LiNbPt2 (P4/mmm)

LiNbPt2 was derived from MgNbPt2 (P4/mmm) by replacing Mg by Li.

Method
r2SCAN: meta-GGA DFT (VASP), gave the structure
PBEsol: plane-wave DFT (VASP), relaxed for itself
RPA@r2SCAN: random-phase approximation (VASP), at the r2SCAN geometry
PET-OMAD-S: machine-learned potential, relaxed for itself

Computing times, on virtual CPUs of a shared Intel Xeon server
Method | k-points | One run
r2SCAN (VASP) | 13×13×5 | not given
PBEsol (VASP) | 13×13×5 | not given
TPSS (VASP) | 13×13×5 | not given
SCAN+rVV10 (VASP) | 13×13×5 | not given
RPA@r2SCAN (VASP) | n/a | not given
PET-OMAD-S | n/a | under 1 s on 1 CPU
PBEsol+DMFT (w2dynamics) | 20×20×8 | 11 min on 8 CPUs
One run is the wall time to compute the 4-atom cell from scratch, at fixed geometry with those k-points, plus any analysis of its bands, orbitals and charges, which differs between methods. The RPA's time for a cell covers about twenty starts of its program, on the primitive cell and several k-meshes, which count as one run. DMFT's k-points and times are for primitive cells, which can have fewer atoms, and one run covers its bands and all the iterations of its loop.

The RPA's numerical error is about 5 meV per atom in a crystal with a clear gap and 15 in one without, or at times three times that, so it doesn't resolve smaller differences. The Fermi velocity is from interpolated bands, which at times puts it 10 to 20% too low. The density of states is a broadened average over interpolated bands, and can be 20% or more from the value at the Fermi level itself.

Properties
Property | r2SCAN | PBEsol | RPA@r2SCAN | PET-OMAD-S
Formation energy (eV/atom) | −0.686 | −0.626 | −0.628 | −0.613
Volume per atom (Å³) | 14.45 | 14.15 | n/a | 14.32
Bulk modulus (GPa) | n/a | n/a | n/a | 126
Density of states at E_F (states/eV per atom) | 0.59 | 0.60 | n/a | n/a
Mean Fermi velocity (10⁵ m/s) | 5.7 | 5.6 | n/a | n/a

It has no band gap in r2SCAN, and the states at the Fermi level are mainly Nb d and Pt d. With 18×18×7 k-points in place of 13×13×5, r2SCAN gives a mean Fermi velocity of 6.2 × 10⁵ m/s. Dynamical mean-field theory (PBEsol+DMFT in w2dynamics; U = 3 eV and J = 0.48 eV on Nb d) describes the paramagnet at 600 K. Such results depend on U and J. The paramagnet is a Fermi liquid. It has a mass enhancement of 1.1 and no large unscreened d moment.

Stability
At 0 K, PET-OMAD-S finds no imaginary vibration in a supercell of 16 atoms.

Structure
data_LiNbPt2
_symmetry_space_group_name_H-M 'P4/mmm'
_symmetry_Int_Tables_number 123
_cell_length_a 2.885
_cell_length_b 2.885
_cell_length_c 6.944
_cell_angle_alpha 90
_cell_angle_beta 90
_cell_angle_gamma 90
loop_
_atom_site_label
_atom_site_fract_x
_atom_site_fract_y
_atom_site_fract_z
Li1 0 0 0
Nb1 0 0 0.5
Pt1 0.5 0.5 0.2267